Relaxed structures: Pt4NiCu11

In Pt4NiCu11, one Cu atom in 22 (site 5 of 5) was replaced by Mg or Au. All runs used one cell of 32 atoms, in which the atoms and the lattice relaxed.

Pt4NiCu11 (Fmmm), relaxed in HSE06:
{"group": "Fmmm", "cell": {"a": 7.425, "b": 7.426, "c": 14.748}, "sites": [["Cu", "4b", 0, 0, 0.5], ["Cu", "8e", 0.25, 0.25, 0], ["Cu", "8f", 0.25, 0.25, 0.25], ["Cu", "8i", 0, 0, 0.2504], ["Cu", "16n", 0.2499, 0, 0.3758], ["Ni", "4a", 0, 0, 0], ["Pt", "16m", 0, 0.2487, 0.1242]]}

Mg substituting for Cu (site 5 of 5) in Pt4NiCu11 (Fmmm), 1 in 22, relaxed in r2SCAN:
32
Lattice="7.3643 0 0 0 7.3893 0 0 -3.6946 7.3848" pbc="T T T"
Cu 3.682 0 0.034
Cu 1.841 1.848 0
Cu 5.523 1.848 0
Cu 0 3.695 0.01
Cu 1.841 5.542 0
Cu 5.523 5.542 0
Cu 1.812 0 1.796
Cu 5.552 0 1.796
Pt 0 1.844 1.834
Pt 3.682 1.873 1.837
Cu 1.839 3.695 1.822
Cu 5.525 3.695 1.822
Pt 0 5.545 1.834
Pt 3.682 5.516 1.837
Cu 0 0 3.699
Mg 3.682 0 3.691
Cu 1.812 1.891 3.692
Cu 5.552 1.891 3.692
Cu 0 3.695 3.685
Cu 3.682 3.695 3.701
Cu 1.812 5.498 3.692
Cu 5.552 5.498 3.692
Pt 0 -1.858 5.551
Pt 3.682 -1.858 5.55
Cu 1.814 0 5.588
Cu 5.55 0 5.588
Pt 0 1.858 5.551
Pt 3.682 1.858 5.55
Cu 1.838 3.695 5.562
Cu 5.526 3.695 5.562
Ni 3.682 0 7.344
Ni 0 3.695 7.374

Mg substituting for Cu (site 5 of 5) in Pt4NiCu11 (Fmmm), 1 in 22, relaxed in PBEsol:
32
Lattice="7.3227 0 0 0 7.3598 0 0 -3.6799 7.359" pbc="T T T"
Cu 3.661 0 0.035
Cu 1.829 1.84 0
Cu 5.494 1.84 0
Cu 0 3.68 0.01
Cu 1.829 5.52 0
Cu 5.494 5.52 0
Cu 1.804 0 1.791
Cu 5.518 0 1.791
Pt 0 1.836 1.83
Pt 3.661 1.869 1.826
Cu 1.827 3.68 1.816
Cu 5.496 3.68 1.816
Pt 0 5.524 1.83
Pt 3.661 5.491 1.826
Cu 0 0 3.686
Mg 3.661 0 3.678
Cu 1.804 1.884 3.679
Cu 5.519 1.884 3.679
Cu 0 3.68 3.672
Cu 3.661 3.68 3.688
Cu 1.804 5.476 3.679
Cu 5.519 5.476 3.679
Pt 3.661 -1.855 5.534
Pt 0 -1.85 5.529
Pt 0 1.85 5.529
Pt 3.661 1.855 5.534
Cu 1.826 3.68 5.542
Cu 5.497 3.68 5.542
Cu 1.806 0 5.568
Cu 5.516 0 5.568
Ni 3.661 0 7.319
Ni 0 3.68 7.348

Mg substituting for Cu (site 5 of 5) in Pt4NiCu11 (Fmmm), 1 in 22, relaxed in HSE06:
32
Lattice="7.4393 0 0 0 7.4435 0 0 -3.7217 7.4124" pbc="T T T"
Cu 3.72 0 0.03
Cu 1.865 1.864 0
Cu 5.574 1.864 0
Cu 0 3.722 0.009
Cu 1.865 5.58 0
Cu 5.574 5.58 0
Cu 1.83 0 1.806
Cu 5.609 0 1.806
Pt 0 1.858 1.833
Pt 3.72 1.882 1.844
Cu 1.861 3.722 1.827
Cu 5.578 3.722 1.827
Pt 0 5.585 1.833
Pt 3.72 5.561 1.844
Cu 0 0 3.713
Mg 3.72 0 3.707
Cu 1.829 1.9 3.706
Cu 5.61 1.9 3.706
Cu 0 3.722 3.7
Cu 3.72 3.722 3.716
Cu 1.829 5.543 3.706
Cu 5.61 5.543 3.706
Pt 0 -1.874 5.58
Pt 3.72 -1.867 5.569
Cu 1.834 0 5.607
Cu 5.606 0 5.607
Pt 0 1.874 5.58
Pt 3.72 1.867 5.569
Cu 1.857 3.722 5.583
Cu 5.582 3.722 5.583
Ni 3.72 0 7.371
Ni 0 3.722 7.403

Au substituting for Cu (site 5 of 5) in Pt4NiCu11 (Fmmm), 1 in 22, relaxed in r2SCAN:
32
Lattice="7.3344 0 0 0 7.4252 0 0 -3.7126 7.4211" pbc="T T T"
Cu 3.667 0 0.036
Cu 1.808 1.857 -0.001
Cu 5.526 1.857 -0.001
Cu 0 3.713 0.004
Cu 1.808 5.568 -0.001
Cu 5.526 5.568 -0.001
Cu 1.819 0 1.8
Cu 5.516 0 1.8
Pt 3.667 1.931 1.79
Cu 1.806 3.713 1.83
Cu 5.528 3.713 1.83
Pt 3.667 5.495 1.79
Pt 0 1.842 1.856
Pt 0 5.583 1.856
Cu 0 0 3.719
Au 3.667 0 3.7
Cu 1.823 1.914 3.711
Cu 5.511 1.914 3.711
Cu 0 3.713 3.705
Cu 3.667 3.713 3.716
Cu 1.823 5.511 3.711
Cu 5.511 5.511 3.711
Pt 0 -1.857 5.565
Pt 3.667 -1.915 5.629
Cu 1.824 0 5.618
Cu 5.511 0 5.618
Pt 0 1.857 5.565
Pt 3.667 1.915 5.629
Cu 1.81 3.713 5.594
Cu 5.524 3.713 5.594
Ni 3.667 0 7.391
Ni 0 3.713 7.417

Au substituting for Cu (site 5 of 5) in Pt4NiCu11 (Fmmm), 1 in 22, relaxed in PBEsol:
32
Lattice="7.2962 0 0 0 7.3905 0 0 -3.6953 7.3897" pbc="T T T"
Cu 3.648 0 0.035
Cu 1.801 1.848 -0.001
Cu 5.495 1.848 -0.001
Cu 0 3.695 0.003
Cu 1.801 5.542 -0.001
Cu 5.495 5.542 -0.001
Cu 1.809 0 1.797
Cu 5.487 0 1.797
Pt 0 1.835 1.848
Pt 3.648 1.918 1.787
Cu 1.799 3.695 1.822
Cu 5.497 3.695 1.822
Pt 3.648 5.473 1.787
Pt 0 5.555 1.848
Cu 0 0 3.703
Au 3.648 0 3.686
Cu 1.813 1.902 3.695
Cu 5.483 1.902 3.695
Cu 0 3.695 3.69
Cu 3.648 3.695 3.7
Cu 1.813 5.489 3.695
Cu 5.483 5.489 3.695
Pt 0 -1.849 5.542
Pt 0 1.849 5.542
Pt 3.648 -1.904 5.601
Cu 1.814 0 5.591
Cu 5.482 0 5.591
Pt 3.648 1.904 5.601
Cu 1.802 3.695 5.57
Cu 5.494 3.695 5.57
Ni 3.648 0 7.36
Ni 0 3.695 7.387

Au substituting for Cu (site 5 of 5) in Pt4NiCu11 (Fmmm), 1 in 22, relaxed in HSE06:
32
Lattice="7.4104 0 0 0 7.4847 0 0 -3.7423 7.4421" pbc="T T T"
Cu 3.705 0 0.037
Cu 1.83 1.872 0
Cu 5.581 1.872 0
Cu 0 3.742 0
Cu 1.83 5.613 0
Cu 5.581 5.613 0
Cu 1.837 0 1.813
Cu 5.574 0 1.813
Pt 3.705 1.945 1.793
Cu 1.829 3.742 1.834
Cu 5.581 3.742 1.834
Pt 3.705 5.539 1.793
Pt 0 1.86 1.853
Pt 0 5.624 1.853
Cu 0 0 3.729
Au 3.705 0 3.707
Cu 1.842 1.919 3.721
Cu 5.568 1.919 3.721
Cu 0 3.742 3.718
Cu 3.705 3.742 3.726
Cu 1.842 5.566 3.721
Cu 5.568 5.566 3.721
Pt 0 -1.877 5.591
Pt 3.705 -1.923 5.646
Cu 1.842 0 5.624
Cu 5.568 0 5.624
Pt 0 1.877 5.591
Pt 3.705 1.923 5.646
Cu 1.835 3.742 5.612
Cu 5.576 3.742 5.612
Ni 3.705 0 7.415
Ni 0 3.742 7.44
